Relaxed structures: Na3ClI2

Films of Na3ClI2 with (11-20) faces were cut to different thicknesses. Each has the bulk's composition, and bare surfaces. Indices refer to the conventional cell of the ordered crystal (P-3m1). The in-plane lattice was held at the bulk's, and all atoms relaxed.

The (11-20) surface of Na3ClI2 (P-3m1), 4.4 Å film, relaxed in PBE (GPAW):
12
Lattice="7.6636 0 0 0 10.8502 0 0 0 15.2097" pbc="T T F"
I 1.29 3.569 6.192
I 6.374 7.281 6.192
Cl 3.832 0 6.867
Na 6.151 1.651 6.923
Na 1.513 9.199 6.923
Na 3.832 5.425 6.966
Na 0 5.425 8.244
Cl 0 0 8.343
Na 2.319 1.651 8.286
Na 5.345 9.199 8.286
I 5.121 3.569 9.018
I 2.542 7.281 9.018

The (11-20) surface of Na3ClI2 (P-3m1), 6.6 Å film, relaxed in PBE (GPAW):
18
Lattice="7.6636 0 0 0 10.8502 0 0 0 17.4194" pbc="T T F"
I 1.192 3.427 6.333
I 6.471 7.423 6.333
Na 3.832 5.425 6.507
Cl 3.832 0 6.822
Na 6.203 1.456 6.794
Na 1.461 9.394 6.794
Cl 0 0 8.71
Na 2.496 1.665 8.71
I 5.069 3.617 8.71
Na 0 5.425 8.71
I 2.595 7.233 8.71
Na 5.168 9.185 8.71
Cl 3.832 0 10.597
Na 6.203 1.456 10.626
Na 1.461 9.394 10.626
Na 3.832 5.425 10.913
I 1.192 3.427 11.087
I 6.471 7.423 11.087

The (11-20) surface of Na3ClI2 (P-3m1), 8.8 Å film, relaxed in PBE (GPAW):
24
Lattice="7.6636 0 0 0 10.8502 0 0 0 19.6291" pbc="T T F"
I 1.232 3.416 6.202
I 6.432 7.435 6.202
Na 3.832 5.425 6.588
Cl 3.832 0 6.895
Na 6.228 1.49 6.881
Na 1.436 9.36 6.881
Na 0 5.425 8.291
Na 2.448 1.658 8.555
Na 5.216 9.192 8.555
Cl 0 0 8.673
I 5.063 3.6 8.754
I 2.6 7.251 8.754
I 1.232 3.6 10.875
I 6.432 7.251 10.875
Cl 3.832 0 10.956
Na 6.28 1.658 11.074
Na 1.384 9.192 11.074
Na 3.832 5.425 11.338
Cl 0 0 12.734
Na 2.396 1.49 12.748
Na 5.268 9.36 12.748
Na 0 5.425 13.041
I 5.064 3.416 13.427
I 2.6 7.435 13.427
